Relaxed structures: In2SeS

Sheets with different numbers of (001) layers were taken from layered In2SeS, stacked as in the bulk. Indices refer to the conventional cell of the ordered crystal (Cm). On the hexagonal axes of the simpler crystal in which S and Se aren't told apart, (001) is of the type {0001}. Each sheet stands free in vacuum, and its atoms and in-plane lattice relaxed.

In2SeS (Cm), relaxed in PBE+D3(BJ) (GPAW):
{"group": "Cm", "cell": {"a": 20.495, "b": 3.946, "c": 8.468, "beta": 105.27}, "sites": [["In", "2a", 0.0008, 0, 0.9968], ["In", "2a", 0.1311, 0.5, 0.6625], ["In", "2a", 0.1657, 0.5, 0.0035], ["In", "2a", 0.2953, 0, 0.6594], ["In", "2a", 0.3323, 0, 0.0006], ["In", "2a", 0.4612, 0.5, 0.6565], ["S", "2a", 0.1259, 0, 0.1421], ["S", "2a", 0.2255, 0.5, 0.5183], ["S", "2a", 0.3902, 0, 0.5183], ["Se", "2a", 0.0572, 0, 0.4993], ["Se", "2a", 0.2947, 0.5, 0.1649], ["Se", "2a", 0.4623, 0, 0.1586]]}

In2SeS (Cm), relaxed in r2SCAN+rVV10 (VASP):
{"group": "Cm", "cell": {"a": 20.484, "b": 3.944, "c": 8.598, "beta": 105.02}, "sites": [["In", "2a", 0.0386, 0, 0.3407], ["In", "2a", 0.1678, 0.5, 0.0012], ["In", "2a", 0.2043, 0.5, 0.3374], ["In", "2a", 0.3347, 0, 0.9998], ["In", "2a", 0.3686, 0, 0.3358], ["In", "2a", 0.4994, 0.5, 0.0053], ["S", "2a", 0.1091, 0.5, 0.4754], ["S", "2a", 0.2735, 0, 0.4751], ["S", "2a", 0.3748, 0.5, 0.8646], ["Se", "2a", 0.0383, 0.5, 0.8478], ["Se", "2a", 0.2063, 0, 0.8421], ["Se", "2a", 0.4422, 0.5, 0.4942]]}

A sheet of In2SeS (Cm), 1 layer, relaxed in PBE+D3(BJ) (GPAW):
12
Lattice="10.4015 -0.002 0 -0.7446 3.8665 0 0 0 18.4518" pbc="T T F"
Se 9.617 3.857 6.458
S 6.615 1.274 6.676
S 2.968 2.577 6.653
In 2.216 0.427 7.79
In 8.854 1.705 7.802
In 5.163 2.999 7.85
In 2.172 0.418 10.577
In 8.899 1.714 10.589
In 5.163 2.999 10.638
S 9.621 3.858 11.74
Se 2.896 2.563 11.94
Se 6.683 1.287 11.964

A sheet of In2SeS (Cm), 2 layers, relaxed in PBE+D3(BJ) (GPAW):
24
Lattice="10.4129 -0.0014 0 -0.7452 3.8697 0 0 0 26.6528" pbc="T T F"
Se 9.618 3.859 6.456
S 2.971 2.579 6.643
S 6.633 1.277 6.664
In 2.213 0.426 7.772
In 8.865 1.707 7.809
In 5.173 3.003 7.828
In 2.163 0.416 10.557
In 8.909 1.716 10.601
In 5.179 3.004 10.613
S 9.634 3.862 11.747
Se 6.681 1.287 11.946
Se 2.907 2.566 11.895
Se 2.137 0.412 14.705
S 8.821 1.699 14.874
S 5.152 2.999 14.869
In 4.404 0.848 16.007
In 0.629 2.128 16.034
In 7.362 3.424 16.037
In 4.362 0.84 18.792
In 0.68 2.138 18.817
In 7.358 3.423 18.83
S 2.156 0.415 19.959
Se 5.095 2.988 20.143
Se 8.865 1.707 20.168

A sheet of In2SeS (Cm), 2 layers, relaxed in r2SCAN+rVV10 (VASP):
24
Lattice="10.4085 -0.0008 0 -0.7446 3.8669 0 0 0 26.6528" pbc="T T F"
Se 9.619 3.857 6.405
S 6.631 1.277 6.608
S 2.972 2.577 6.589
In 2.217 0.427 7.704
In 8.862 1.707 7.734
In 5.173 3.001 7.757
In 2.162 0.416 10.492
In 8.906 1.715 10.529
In 5.176 3.002 10.546
S 9.63 3.86 11.663
Se 2.906 2.565 11.815
Se 6.681 1.287 11.862
Se 2.136 0.411 14.787
S 5.15 2.997 14.949
S 8.814 1.697 14.957
In 4.402 0.848 16.075
In 0.627 2.126 16.1
In 7.356 3.422 16.109
In 4.357 0.839 18.863
In 0.68 2.136 18.887
In 7.353 3.421 18.906
S 2.153 0.415 20.014
Se 8.862 1.707 20.221
Se 5.09 2.985 20.195
